SrCuP (F-43m)

SrCuP was derived from MgCuP (F-43m) by replacing Mg by Sr.

We optimised the atoms and lattice with plane-wave HSE06 in VASP, keeping the symmetry. We then ran G0W0@r2SCAN (VASP) on the result. For comparison we relaxed it with r2SCAN (VASP).

Computing times, on virtual CPUs of a shared Intel Xeon server
Method | k-points | One run
HSE06 (VASP) | 6×6×6 | not given
r2SCAN (VASP) | 9×9×9 | not given
TPSS (Quantum ESPRESSO) | 9×9×9 | 11 min on 2 CPUs
TASK (GPAW) | 9×9×9 | not given
r2SCANh (VASP) | 5×5×5 | not given
G0W0@r2SCAN (VASP) | 6×6×6 | not given
evGW0@r2SCAN (VASP) | 5×5×5 | not given
One run is the wall time to compute the 3-atom cell from scratch, at fixed geometry with those k-points, plus any analysis of its bands, orbitals and charges, which differs between methods. Semilocal runs correct the energies, forces and stresses of HSE06 (VASP) for a coarse k-mesh, and a single run's time leaves them out.

A machine-learned potential finds that this structure, once disturbed, distorts and gains at least 400 meV per atom. The G0W0@r2SCAN gap is rough, as its basis and k-mesh aren't fully converged. The formation energy's elemental references include orthorhombic P.

data_SrCuP
_symmetry_space_group_name_H-M 'F-43m'
_symmetry_Int_Tables_number 216
_cell_length_a 6.57
_cell_length_b 6.57
_cell_length_c 6.57
_cell_angle_alpha 90
_cell_angle_beta 90
_cell_angle_gamma 90
loop_
_atom_site_label
_atom_site_fract_x
_atom_site_fract_y
_atom_site_fract_z
Sr1 0 0 0
P1 0.25 0.25 0.25
Cu1 0 0 0.5

At 0 K, PBEsol in the program VASP finds it unstable against strain.

Property | HSE06 | G0W0@r2SCAN | r2SCAN
Band gap (eV) | 1.36 | 0.62 | 0.62
Formation energy (eV/atom) | −0.516 | n/a | −0.476
Volume per atom (Å³) | 23.63 | n/a | 23.34
Harmonic-mean electron mass (m_e) | n/a | n/a | 0.112

In HSE06 the gap is direct; the valence edge is mainly Cu d and P p; the conduction edge is mainly Cu s and P s. The self-consistent evGW0@r2SCAN in the program VASP gives a band gap of 0.66 eV. Local-orbital PBEsol+D3(BJ) in the program PySCF disagrees on the band gap, giving 0.03 eV. PBEsol+D3(BJ) in the program GPAW disagrees on the volume per atom, giving 21.37 Å³.

A sample of this composition has been made, with a cell that fits P63/mmc (quoted by Bioud et al., 2025).